Crystal record: Mg3BiI3 (Pm)

This crystal was modelled from Zn3SbI3 (Pm) by replacing Sb by Bi, then replacing Zn by Mg.

We optimised the atoms and lattice with plane-wave PBEsol in VASP, keeping the symmetry. For comparison we relaxed it with the hybrid HSE06 (our DFT code), the machine-learned potential PET-OMat-S and r2SCAN (our DFT code).

Computing times, on virtual CPUs of a shared AMD EPYC server
Method | k-points | One run
PBEsol (VASP) | 5×8×5 | not given
r2SCAN (our DFT code) | 5×8×5 | 99 s on 1 CPU
HSE12s (our DFT code) | 5×8×5 | 71 s on 8 CPUs
HSE06 (our DFT code) | 5×8×5 | 64 s on 8 CPUs
PET-OMat-S | n/a | under 1 s on 1 CPU
One run is the wall time to compute the 7-atom cell from scratch, at fixed geometry with those k-points, plus any analysis of its bands, orbitals and charges, which differs between methods.

Spin-orbit coupling is left out of the properties listed below, though the crystal holds Bi and I. The formation energy's elemental references include the I2 molecule.

Monoclinic, Pm (No. 6), with a = 7.515 Å, b = 4.705 Å, c = 7.886 Å, β = 90.6°
Mg 1a (0.998, 0, 0.010), 1a (0.487, 0, 0.730), 1b (0.972, 1/2, 0.552)
Bi 1a (0.851, 0, 0.688)
I 1a (0.363, 0, 0.058), 1b (0.885, 1/2, 0.194), 1b (0.357, 1/2, 0.552)

At 0 K, r2SCAN finds no imaginary vibration at the zone centre.

Property | PBEsol | HSE06 | PET-OMat-S | r2SCAN
Band gap (eV) | 0.92 | 1.64 | n/a | 1.50
Formation energy (eV/atom) | −0.779 | −0.865 | −0.754 | −0.922
Volume per atom (Å³) | 39.83 | 41.35 | 42.40 | 40.69
Bulk modulus (GPa) | n/a | n/a | 11 | 13
Harmonic-mean electron mass (m_e) | 0.181 | 0.202 | n/a | 0.221
Harmonic-mean hole mass (m_e) | 0.29 | 0.33 | n/a | 0.36
Shear modulus (GPa) | n/a | n/a | 5 | 6
Debye temperature from elasticity (K) | n/a | n/a | 110 | 121
Highest TO phonon at Γ (cm⁻¹) | n/a | n/a | 274 | 289

In PBEsol the gap is direct; the valence edge is mainly Bi p.